Relaxed structures: Sc4Rh2PdZn

One point defect at a time was put into Sc4Rh2PdZn: Zn vacancy; Pd-on-Rh antisite; Rh-on-Pd antisite. The perfect cell has 32 atoms. Its lattice was held, and the atoms relaxed.

A neutral Zn vacancy in Sc4Rh2PdZn (R-3m), 32-atom cell, relaxed in r2SCAN:
{"group": "R-3m", "cell": {"a": 9.205, "c": 22.663}, "sites": [["Pd", "3b", 0, 0, 0.5], ["Pd", "9d", 0, 0.5, 0.5], ["Rh", "6c", 0, 0, 0.2508], ["Rh", "18h", 0.0033, 0.5016, 0.2495], ["Sc", "6c", 0, 0, 0.1232], ["Sc", "6c", 0, 0, 0.3755], ["Sc", "18h", 0.0022, 0.5011, 0.8747], ["Sc", "18h", 0.009, 0.5045, 0.6253], ["Zn", "9e", 0, 0.5, 0]]}

A neutral Zn vacancy in Sc4Rh2PdZn (R-3m), 32-atom cell, relaxed in PBEsol:
{"group": "R-3m", "cell": {"a": 9.132, "c": 22.483}, "sites": [["Pd", "3a", 0, 0, 0], ["Pd", "9e", 0, 0.5, 0], ["Rh", "6c", 0, 0, 0.2494], ["Rh", "18h", 0.0037, 0.5018, 0.7492], ["Sc", "6c", 0, 0, 0.1246], ["Sc", "6c", 0, 0, 0.3769], ["Sc", "18h", 0.0022, 0.5011, 0.3747], ["Sc", "18h", 0.0093, 0.5047, 0.1253], ["Zn", "9d", 0, 0.5, 0.5]]}

A neutral Pd-on-Rh antisite in Sc4Rh2PdZn (R-3m), 32-atom cell, relaxed in r2SCAN:
{"group": "R3m", "cell": {"a": 9.205, "c": 22.663}, "sites": [["Pd", "3a", 0, 0, 0.7508], ["Pd", "3a", 0, 0, 0.9999], ["Pd", "9b", 0.0006, 0.5003, 0.9999], ["Rh", "3a", 0, 0, 0.2486], ["Rh", "9b", 0.0005, 0.5003, 0.2503], ["Rh", "9b", 0.167, 0.334, 0.0834], ["Sc", "3a", 0, 0, 0.1243], ["Sc", "3a", 0, 0, 0.374], ["Sc", "3a", 0, 0, 0.6246], ["Sc", "3a", 0, 0, 0.8773], ["Sc", "9b", 0.0002, 0.5001, 0.8759], ["Sc", "9b", 0.0031, 0.5015, 0.1246], ["Sc", "9b", 0.1674, 0.3347, 0.9587], ["Sc", "9b", 0.1682, 0.3365, 0.7074], ["Zn", "3a", 0, 0, 0.5], ["Zn", "9b", 0.1667, 0.3335, 0.8334]]}

A neutral Pd-on-Rh antisite in Sc4Rh2PdZn (R-3m), 32-atom cell, relaxed in PBEsol:
{"group": "R3m", "cell": {"a": 9.132, "c": 22.483}, "sites": [["Pd", "3a", 0, 0, 0.7505], ["Pd", "3a", 0, 0, 0.9999], ["Pd", "9b", 0.0004, 0.5002, 0.9999], ["Rh", "3a", 0, 0, 0.2489], ["Rh", "9b", 0.0005, 0.5002, 0.2505], ["Rh", "9b", 0.167, 0.334, 0.0832], ["Sc", "3a", 0, 0, 0.1243], ["Sc", "3a", 0, 0, 0.3741], ["Sc", "3a", 0, 0, 0.6247], ["Sc", "3a", 0, 0, 0.8773], ["Sc", "9b", 0.0003, 0.5001, 0.8759], ["Sc", "9b", 0.0032, 0.5016, 0.1245], ["Sc", "9b", 0.1673, 0.3347, 0.9587], ["Sc", "9b", 0.1682, 0.3365, 0.7074], ["Zn", "3a", 0, 0, 0.5001], ["Zn", "9b", 0.0003, 0.5001, 0.4999]]}

A neutral Rh-on-Pd antisite in Sc4Rh2PdZn (R-3m), 32-atom cell, relaxed in r2SCAN:
{"group": "R-3m", "cell": {"a": 9.205, "c": 22.663}, "sites": [["Pd", "9e", 0, 0.5, 0], ["Rh", "3a", 0, 0, 0], ["Rh", "6c", 0, 0, 0.2497], ["Rh", "18h", 0, 0.5, 0.7501], ["Sc", "6c", 0, 0, 0.1228], ["Sc", "6c", 0, 0, 0.3741], ["Sc", "18h", 0.0004, 0.5002, 0.8761], ["Sc", "18h", 0.0034, 0.5017, 0.6259], ["Zn", "3b", 0, 0, 0.5], ["Zn", "9d", 0, 0.5, 0.5]]}

A neutral Rh-on-Pd antisite in Sc4Rh2PdZn (R-3m), 32-atom cell, relaxed in PBEsol:
{"group": "R-3m", "cell": {"a": 9.132, "c": 22.483}, "sites": [["Pd", "9e", 0, 0.5, 0], ["Rh", "3a", 0, 0, 0], ["Rh", "6c", 0, 0, 0.2499], ["Rh", "18h", 0, 0.5, 0.25], ["Sc", "6c", 0, 0, 0.1228], ["Sc", "6c", 0, 0, 0.3741], ["Sc", "18h", 0.0004, 0.5002, 0.8761], ["Sc", "18h", 0.0033, 0.5017, 0.6259], ["Zn", "3b", 0, 0, 0.5], ["Zn", "9d", 0, 0.5, 0.5]]}
